Crystal record: Re4S3Se5 (P3m1)

Re4S3Se5 was derived from Mo4S3Se5 (P3m1; itself made from MoSe2 by substitution) by rearranging the S and Se atoms into a pattern of space group P3m1, then replacing Mo by Re.

The geometry is from PBE+D3(BJ) (GPAW, 550 eV cutoff) under symmetry constraints.

Computing times, on virtual CPUs of a shared server
Method | k-points | One run
PBE+D3(BJ) (GPAW) | 11×11×1 | 2 min on 4 CPUs
One run is the wall time to compute the 12-atom cell from scratch, at fixed geometry with those k-points, plus any analysis of its bands, orbitals and charges, which differs between methods.

A machine-learned potential finds that this structure, once disturbed, distorts and gains at least 63 meV per atom. The density of states is a broadened average over interpolated bands, and can be 20% or more from the value at the Fermi level itself. The formation energy's elemental references include the S8 molecule.

The crystal is trigonal (P3m1). Its primitive cell in POSCAR format:
Re4S3Se5
1.0
-3.143 0 0
1.5715 -2.7219 0
0 0 25.2692
S Se Re
3 5 4
Direct
0.6667 0.3333 0.5584
0.3333 0.6667 0.806
0.3333 0.6667 0.3103
0.6667 0.3333 0.0548
0.3333 0.6667 0.4428
0.6667 0.3333 0.6908
0.3333 0.6667 0.9384
0.6667 0.3333 0.1945
0.3333 0.6667 0.6185
0.6667 0.3333 0.866
0.3333 0.6667 0.1251
0.6667 0.3333 0.3703

Property | PBE+D3(BJ)
Formation energy (eV/atom) | −0.226
Volume per atom (Å³) | 18.01
Density of states within 0.4 eV of E_F (states/eV per atom) | 0.68

It has no band gap in PBE+D3(BJ), and the states at the Fermi level are mainly Re d.